Relaxed structures: SrAu2AgGe

Films of SrAu2AgGe were cut with (010) or (100) faces. Each has the bulk's composition, and bare surfaces. Indices refer to the conventional cell of the ordered crystal (Imm2). On the tetragonal axes of the simpler crystal in which Ag and Au aren't told apart, (010) is of the type {100} and (100) is of the type {100}. The in-plane lattice was held at the bulk's, and all atoms relaxed.

SrAu2AgGe (Imm2), relaxed in r2SCAN:
{"group": "Imm2", "cell": {"a": 4.47, "b": 4.553, "c": 10.884}, "sites": [["Ag", "2b", 0, 0.5, 0.7464], ["Au", "2a", 0, 0, 0.4025], ["Au", "2b", 0, 0.5, 0.2446], ["Ge", "2a", 0, 0, 0.6319], ["Sr", "2a", 0, 0, 0.0013]]}

SrAu2AgGe (Imm2), relaxed in PBEsol:
{"group": "Imm2", "cell": {"a": 4.399, "b": 4.482, "c": 10.896}, "sites": [["Ag", "2b", 0, 0.5, 0.7465], ["Au", "2a", 0, 0, 0.4027], ["Au", "2b", 0, 0.5, 0.2465], ["Ge", "2a", 0, 0, 0.6302], ["Sr", "2a", 0, 0, 0.0008]]}

SrAu2AgGe (Imm2), relaxed in r2SCAN+D3(BJ)-ATM:
{"group": "Imm2", "cell": {"a": 4.426, "b": 4.518, "c": 10.924}, "sites": [["Ag", "2b", 0, 0.5, 0.7462], ["Au", "2a", 0, 0, 0.403], ["Au", "2b", 0, 0.5, 0.2454], ["Ge", "2a", 0, 0, 0.6307], ["Sr", "2a", 0, 0, 0.0015]]}

The (010) surface of SrAu2AgGe (Imm2), 9.0 Å film, relaxed in r2SCAN:
20
Lattice="10.8881 0 0 0 4.4688 0 0 0 19.7223" pbc="T T F"
Ge 9.11 2.234 5.94
Au 0.625 2.234 6.591
Ag 2.411 0 6.656
Au 8.274 0 6.652
Sr 5.771 2.234 6.748
Au 2.906 2.234 8.269
Ge 4.176 0 8.722
Ag 8.431 2.234 8.661
Sr 10.856 0 8.79
Au 6.745 0 9.002
Au 1.301 2.234 10.721
Sr 5.412 2.234 10.932
Ge 9.62 2.234 11
Ag 2.987 0 11.062
Au 8.35 0 11.453
Sr 0.327 0 12.974
Au 6.069 0 13.131
Au 2.83 2.234 13.07
Ag 7.855 2.234 13.066
Ge 3.665 0 13.782

The (010) surface of SrAu2AgGe (Imm2), 9.0 Å film, relaxed in PBEsol:
20
Lattice="10.8963 0 0 0 4.3985 0 0 0 19.7223" pbc="T T F"
Ge 9.192 2.199 6.021
Au 0.71 2.199 6.59
Ag 2.47 0 6.717
Au 8.239 0 6.692
Sr 5.731 2.199 6.789
Au 2.887 2.199 8.38
Sr 10.856 0 8.746
Ag 8.384 2.199 8.664
Ge 4.172 0 8.787
Au 6.706 0 9.004
Au 1.258 2.199 10.718
Ge 9.62 2.199 10.935
Sr 5.408 2.199 10.977
Ag 2.936 0 11.059
Au 8.335 0 11.342
Sr 0.283 0 12.934
Au 2.791 2.199 13.03
Ag 7.919 2.199 13.005
Au 6.158 0 13.132
Ge 3.744 0 13.701

The (010) surface of SrAu2AgGe (Imm2), 9.0 Å film, relaxed in r2SCAN+D3(BJ)-ATM:
20
Lattice="10.9248 0 0 0 4.426 0 0 0 19.7223" pbc="T T F"
Ge 9.156 2.213 5.959
Au 0.639 2.213 6.591
Ag 2.438 0 6.662
Au 8.289 0 6.686
Sr 5.785 2.213 6.759
Au 2.907 2.213 8.3
Ge 4.2 0 8.727
Ag 8.45 2.213 8.68
Sr 10.888 0 8.776
Au 6.75 0 9.019
Au 1.287 2.213 10.703
Sr 5.426 2.213 10.947
Ag 2.988 0 11.043
Ge 9.662 2.213 10.995
Au 8.37 0 11.422
Sr 0.322 0 12.963
Au 2.827 2.213 13.036
Au 6.102 0 13.131
Ag 7.901 2.213 13.06
Ge 3.694 0 13.764

The (100) surface of SrAu2AgGe (Imm2), 8.8 Å film, relaxed in r2SCAN:
20
Lattice="4.5523 0 0 0 10.8881 0 0 0 19.5981" pbc="T T F"
Ge 2.276 9.505 6.104
Au 2.276 1.081 6.509
Ag 0 8.32 6.517
Sr 2.276 5.219 6.744
Au 0 2.758 6.824
Au 2.276 8.226 8.344
Sr 0 0.013 8.569
Au 0 6.507 8.613
Ag 2.276 2.754 8.798
Ge 0 4.033 9.045
Ge 2.276 9.477 10.553
Ag 0 8.198 10.801
Au 2.276 1.062 10.985
Sr 2.276 5.457 11.03
Au 0 2.782 11.254
Au 2.276 8.202 12.775
Sr 0 10.663 12.854
Ag 2.276 2.876 13.081
Au 0 6.525 13.089
Ge 0 4.061 13.494

The (100) surface of SrAu2AgGe (Imm2), 8.8 Å film, relaxed in PBEsol:
20
Lattice="4.4817 0 0 0 10.8963 0 0 0 19.5981" pbc="T T F"
Ge 2.241 9.55 6.175
Au 2.241 1.105 6.551
Ag 0 8.341 6.577
Sr 2.241 5.195 6.772
Au 0 2.745 6.87
Au 2.241 8.191 8.373
Sr 0 0.03 8.593
Au 0 6.493 8.62
Ag 2.241 2.756 8.834
Ge 0 4.044 9.062
Ge 2.241 9.492 10.536
Ag 0 8.204 10.764
Au 2.241 1.045 10.978
Sr 2.241 5.478 11.005
Au 0 2.743 11.225
Au 2.241 8.193 12.728
Sr 0 10.644 12.826
Ag 2.241 2.893 13.021
Au 0 6.553 13.047
Ge 0 4.102 13.423

The (100) surface of SrAu2AgGe (Imm2), 8.8 Å film, relaxed in r2SCAN+D3(BJ)-ATM:
20
Lattice="4.5175 0 0 0 10.9248 0 0 0 19.5981" pbc="T T F"
Ge 2.259 9.552 6.139
Au 2.259 1.089 6.529
Ag 0 8.348 6.544
Au 0 2.776 6.831
Sr 2.259 5.226 6.75
Au 2.259 8.242 8.366
Sr 0 0.018 8.578
Au 0 6.514 8.618
Ag 2.259 2.762 8.82
Ge 0 4.052 9.047
Ge 2.259 9.514 10.551
Ag 0 8.225 10.778
Au 2.259 1.052 10.98
Sr 2.259 5.481 11.02
Au 0 2.78 11.232
Au 2.259 8.238 12.767
Sr 0 10.688 12.848
Ag 2.259 2.885 13.054
Au 0 6.551 13.07
Ge 0 4.089 13.459
